Relaxed structures: CaLa2S4

In CaLa2S4, one Ca atom in 4 was replaced by Na or Y. All runs used one cell of 28 atoms, in which the atoms and the lattice relaxed.

CaLa2S4 (I-42d), relaxed in LDA (CP2K):
{"group": "I-42d", "cell": {"a": 8.506, "c": 8.557}, "sites": [["Ca", "4a", 0, 0, 0], ["La", "8d", 0.1288, 0.25, 0.625], ["S", "16e", 0.0747, 0.1776, 0.2995]]}

Na substituting for Ca in CaLa2S4 (I-42d), 1 in 4, relaxed in r2SCAN (VASP):
{"group": "P-4", "cell": {"a": 8.66, "c": 8.786}, "sites": [["Ca", "1d", 0.5, 0.5, 0.5], ["Ca", "2g", 0, 0.5, 0.2524], ["La", "4h", 0.1291, 0.2485, 0.6302], ["La", "4h", 0.2473, 0.6327, 0.878], ["Na", "1a", 0, 0, 0], ["S", "4h", 0.0758, 0.1836, 0.311], ["S", "4h", 0.0759, 0.3233, 0.948], ["S", "4h", 0.181, 0.5724, 0.5562], ["S", "4h", 0.3193, 0.5724, 0.1968]]}

Na substituting for Ca in CaLa2S4 (I-42d), 1 in 4, relaxed in PBEsol (Quantum ESPRESSO):
{"group": "P-4", "cell": {"a": 8.529, "c": 8.636}, "sites": [["Ca", "1d", 0.5, 0.5, 0.5], ["Ca", "2g", 0, 0.5, 0.2518], ["La", "4h", 0.1275, 0.2488, 0.6302], ["La", "4h", 0.2482, 0.6315, 0.8774], ["Na", "1a", 0, 0, 0], ["S", "4h", 0.0774, 0.3271, 0.9518], ["S", "4h", 0.0784, 0.181, 0.3077], ["S", "4h", 0.178, 0.5752, 0.5524], ["S", "4h", 0.3228, 0.5752, 0.2003]]}

Na substituting for Ca in CaLa2S4 (I-42d), 1 in 4, relaxed in LDA (CP2K):
{"group": "P-4", "cell": {"a": 8.484, "c": 8.595}, "sites": [["Ca", "1d", 0.5, 0.5, 0.5], ["Ca", "2g", 0, 0.5, 0.2519], ["La", "4h", 0.1272, 0.2487, 0.6311], ["La", "4h", 0.2482, 0.6305, 0.8781], ["Na", "1a", 0, 0, 0], ["S", "4h", 0.0772, 0.3263, 0.9538], ["S", "4h", 0.079, 0.1808, 0.3072], ["S", "4h", 0.1775, 0.5757, 0.5515], ["S", "4h", 0.3232, 0.5749, 0.2021]]}

Y substituting for Ca in CaLa2S4 (I-42d), 1 in 4, relaxed in r2SCAN (VASP):
{"group": "P-4", "cell": {"a": 8.648, "c": 8.74}, "sites": [["Ca", "1d", 0.5, 0.5, 0.5], ["Ca", "2g", 0, 0.5, 0.2509], ["La", "4h", 0.1287, 0.2509, 0.6225], ["La", "4h", 0.2513, 0.6282, 0.8745], ["S", "4h", 0.0699, 0.3127, 0.9453], ["S", "4h", 0.0711, 0.1774, 0.297], ["S", "4h", 0.1803, 0.5738, 0.5528], ["S", "4h", 0.3178, 0.5723, 0.197], ["Y", "1a", 0, 0, 0]]}

Y substituting for Ca in CaLa2S4 (I-42d), 1 in 4, relaxed in PBEsol (Quantum ESPRESSO):
{"group": "P-4", "cell": {"a": 8.514, "c": 8.591}, "sites": [["Ca", "1d", 0.5, 0.5, 0.5], ["Ca", "2g", 0, 0.5, 0.2504], ["La", "4h", 0.1274, 0.2509, 0.6225], ["La", "4h", 0.2509, 0.6265, 0.8749], ["S", "4h", 0.0726, 0.3163, 0.9485], ["S", "4h", 0.0734, 0.1745, 0.2934], ["S", "4h", 0.1776, 0.5758, 0.5496], ["S", "4h", 0.3204, 0.5741, 0.2007], ["Y", "1a", 0, 0, 0]]}

Y substituting for Ca in CaLa2S4 (I-42d), 1 in 4, relaxed in LDA (CP2K):
{"group": "P-4", "cell": {"a": 8.474, "c": 8.546}, "sites": [["Ca", "1d", 0.5, 0.5, 0.5], ["Ca", "2g", 0, 0.5, 0.25], ["La", "4h", 0.1268, 0.2509, 0.6221], ["La", "4h", 0.2513, 0.6257, 0.8741], ["S", "4h", 0.0721, 0.3155, 0.9496], ["S", "4h", 0.0729, 0.1747, 0.2923], ["S", "4h", 0.1777, 0.5758, 0.5484], ["S", "4h", 0.3207, 0.5748, 0.2009], ["Y", "1a", 0, 0, 0]]}
